Computed properties of CaPb2WO6 (C2/m)

CaPb2WO6 was derived from Ca3WO6 (C2/m) by replacing 66.7% of the Ca by Pb in an ordered pattern.

Structure relaxed by HSE06 in our DFT code. Also run on that structure: G0W0@PBE (VASP). Relaxed separately: r2SCAN (our DFT code) and the machine-learned potential MACE-MPA-0.

Computing times, on virtual CPUs of a shared AMD EPYC server
Method | k-points | One run
HSE06 (our DFT code) | 5×5×5 | 85 s on 2 CPUs
r2SCAN (our DFT code) | 5×5×5 | 61 s on 1 CPU
OFR2 (VASP) | 5×5×5 | not given
r2SCAN+rVV10 (VASP) | 5×5×5 | not given
HSEsol (our DFT code) | 3×3×3 | 42 s on 1 CPU
G0W0@PBE (VASP) | 4×4×4 | not given
QSGW (VASP) | 2×2×2 | not given
G0W0+BSE (VASP) | 6×6×6 | not given
MACE-MPA-0 | n/a | under 1 s on 1 CPU
One run is the wall time to compute the 10-atom cell from scratch, at fixed geometry with those k-points, plus any analysis of its bands, orbitals and charges, which differs between methods. Semilocal runs correct the energies, forces and stresses of HSEsol (our DFT code) for a coarse k-mesh, and a single run's time leaves them out. The time of a method with +BSE in its name includes its semilocal bands and screening, but not the run whose gap it borrows.

The G0W0@PBE gap is rough, as its basis and k-mesh aren't fully converged. Spin-orbit coupling is left out of the properties listed below, though the crystal holds Pb and W.

The crystal is monoclinic, C2/m (No. 12), with a = 9.900 Å, b = 5.786 Å, c = 6.008 Å, β = 124.2°. Its sites are O 4i (0.281, 0, 0.200), 8j (0.057, 0.264, 0.336); Ca 2a (0, 0, 0); Pb 4i (0.243, 0, 0.710); W 2d (0, 1/2, 1/2). Ca has 6 O at 2.33 to 2.34 Å; Pb has 5 O at 2.48 to 2.75 Å; W has 6 O at 1.88 to 1.94 Å.

Band gap (eV): HSE06 gives 3.05, G0W0@PBE gives 2.66, r2SCAN gives 2.31
Formation energy (eV/atom): HSE06 gives −1.953, r2SCAN gives −2.174
Volume per atom (Å³): HSE06 gives 14.24, r2SCAN gives 14.20, MACE-MPA-0 gives 14.80
Bulk modulus (GPa): MACE-MPA-0 gives 107
Harmonic-mean electron mass (m_e): r2SCAN gives 0.829
Harmonic-mean hole mass (m_e): r2SCAN gives 0.81

In HSE06 the gap is indirect. QSGW tends to overestimate gaps. The self-consistent QSGW in the program VASP gives a band gap of 3.80 eV. Excitons were added by the Bethe-Salpeter equation (G0W0+BSE, in VASP), on r2SCAN bands moved rigidly to the gap of G0W0@PBE. In tests, such excitons' binding energies lay 10 to 90% above those of published calculations. The ions are held still. In a polar crystal their screening weakens the real binding, at times severalfold if it is well under 1 eV. The equation's k-mesh and limited bands can put its refractive index 5% off, or 10% near the absorption edge. Too narrow a borrowed gap puts the excitons too low by as much, and an index too high. In G0W0+BSE, the lowest direct exciton's binding energy is 0.45 eV, the lowest bright exciton's energy is 2.73 eV and the mean refractive index at 589 nm is 2.75. The binding energy counts from the smallest direct gap, and that exciton is dark or weak.

At 0 K, HSE06 finds it unstable, with imaginary vibration at the zone centre (down to 40i cm⁻¹).